Computed properties of ReTaAs3 (Cm)

The starting structure is that of Mo2As3 (C2/m), with Mo replaced by equal parts of Ta and Re in one ordered arrangement.

Method
We optimised the atoms and lattice with plane-wave PBEsol in VASP, keeping the symmetry. For comparison we relaxed it with the machine-learned potential SevenNet-l3i5.

Computing times, on virtual CPUs of a shared server
Method | k-points | One run
PBEsol (VASP) | 10×10×10 | 2.6 min on 16 CPUs
r2SCAN+rVV10 (VASP) | 10×10×10 | 5.3 min on 16 CPUs
SevenNet-l3i5 | n/a | under 1 s on 1 CPU
One run is the wall time to compute the 10-atom cell from scratch, at fixed geometry with those k-points, plus any analysis of its bands, orbitals and charges, which differs between methods.

The density of states is a broadened average over interpolated bands, and can be 20% or more from the value at the Fermi level itself. The k-mesh alone can make changes of about 3% in the density of states, so its trend here is hardly resolved.

Structure
{"space_group": "Cm (No. 8)", "abc_angstrom": [13.339, 3.279, 9.598], "angles": [90, 124.47, 90], "sites": [["As", "2a", 0.8765, 0, 0.9522], ["As", "2a", 0.1186, 0, 0.0442], ["As", "2a", 0.5852, 0, 0.3113], ["As", "2a", 0.4194, 0, 0.6882], ["As", "2a", 0.8956, 0, 0.3746], ["As", "2a", 0.1054, 0, 0.6344], ["Ta", "2a", 0.7543, 0, 0.6273], ["Ta", "2a", 0.3449, 0, 0.1272], ["Re", "2a", 0.2502, 0, 0.3709], ["Re", "2a", 0.6498, 0, 0.8698]]}

Properties
Property | PBEsol | SevenNet-l3i5
Formation energy (eV/atom) | −0.248 | −0.277
Volume per atom (Å³) | 17.30 | 18.00
Bulk modulus (GPa) | n/a | 114
Density of states at E_F (states/eV per atom) | 0.37 | n/a

It has no band gap in PBEsol, and the states at the Fermi level are mainly Re d, Ta d and As p.

Stability
At 0 K, SevenNet-l3i5 finds it unstable, with imaginary vibration in a supercell of 80 atoms (down to 45i cm⁻¹).